Computed properties of Ag4HfS4 (I-42m)

This crystal was derived from Au4TiS4 (I-42m; itself made from Cu4TiS4 by substitution) by replacing Ti by Hf, then replacing Au by Ag.

How was it computed?
Structure relaxed by PBE in the program VASP. Also run on that structure: the hybrid HSE06 (VASP) and r2SCAN (GPAW). Relaxed separately: the machine-learned potential PET-OMAD-S.

Computing times, on virtual CPUs of a shared server
Method | k-points | One run
PBE (VASP) | 5×5×5 | not given
r2SCAN (GPAW) | 5×5×5 | 4 min on 6 CPUs
HSE06 (VASP) | 3×3×3 | not given
PET-OMAD-S | n/a | under 1 s on 1 CPU
One run is the wall time to compute the 9-atom cell from scratch, at fixed geometry with those k-points, plus any analysis of its bands, orbitals and charges, which differs between methods.

The HSE06 k-mesh misses a band edge, which was reached by a step of 0.12 eV along the PBE bands. The formation energy's elemental references include the S8 molecule.

What does the calculation predict?
Property | Method and value
Band gap (eV) | PBE gives 1.07, HSE06 gives 2.16, r2SCAN gives 1.42
Formation energy (eV/atom) | PBE gives −0.527, PET-OMAD-S gives −0.511
Volume per atom (Å³) | PBE gives 23.65, PET-OMAD-S gives 22.06
Bulk modulus (GPa) | PET-OMAD-S gives 55
Harmonic-mean electron mass (m_e) | PBE gives 0.317
Harmonic-mean hole mass (m_e) | PBE gives 2.02

In PBE the gap is indirect; the valence edge is mainly S p and Ag d.

What is known of its stability?
At 0 K, PET-OMAD-S finds a vibration that is very soft or unstable.

Where are the atoms?
The crystal is tetragonal (I-42m). Its primitive cell in extended XYZ format, in Å:
9
Lattice="-3.058 3.058 5.6903 3.058 -3.058 5.6903 3.058 3.058 -5.6903" pbc="T T T"
S -1.657 1.657 7.095
S 1.657 1.657 4.285
S 1.401 1.401 -1.405
S 1.657 -1.657 7.095
Hf 0 0 0
Ag 0 3.058 0
Ag 3.058 0 0
Ag 0 0 3.115
Ag 0 0 8.266